Relaxed structures: MgCuZn

A uniaxial stress strained MgCuZn along [100]. Positive strain is tensile. Indices refer to the conventional cell of the ordered crystal (Imma). On the cubic axes of the simpler crystal in which Cu and Zn aren't told apart, [100] is of the type <110>. The atoms and the rest of the lattice relaxed, so that the only stress is the imposed one.

MgCuZn (Imma), +1% uniaxial strain along [100], relaxed in PBEsol (VASP):
{"group": "Imma", "cell": {"a": 5.038, "b": 5.044, "c": 6.998}, "sites": [["Cu", "4d", 0.25, 0.25, 0.75], ["Mg", "4e", 0, 0.25, 0.3788], ["Zn", "4a", 0, 0, 0]]}

MgCuZn (Imma), +2% uniaxial strain along [100], relaxed in PBEsol (VASP):
{"group": "Imma", "cell": {"a": 5.036, "b": 5.094, "c": 6.974}, "sites": [["Cu", "4d", 0.25, 0.25, 0.75], ["Mg", "4e", 0, 0.25, 0.3795], ["Zn", "4a", 0, 0, 0]]}

MgCuZn (Imma), +3% uniaxial strain along [100], relaxed in PBEsol (VASP):
{"group": "Imma", "cell": {"a": 5.034, "b": 5.144, "c": 6.951}, "sites": [["Cu", "4d", 0.25, 0.25, 0.75], ["Mg", "4e", 0, 0.25, 0.3803], ["Zn", "4a", 0, 0, 0]]}

MgCuZn (Imma), +3% uniaxial strain along [100], other dimensions held, relaxed in PBEsol (VASP):
{"group": "Imma", "cell": {"a": 5.04, "b": 5.144, "c": 7.023}, "sites": [["Cu", "4d", 0.25, 0.25, 0.75], ["Mg", "4e", 0, 0.25, 0.3799], ["Zn", "4a", 0, 0, 0]]}
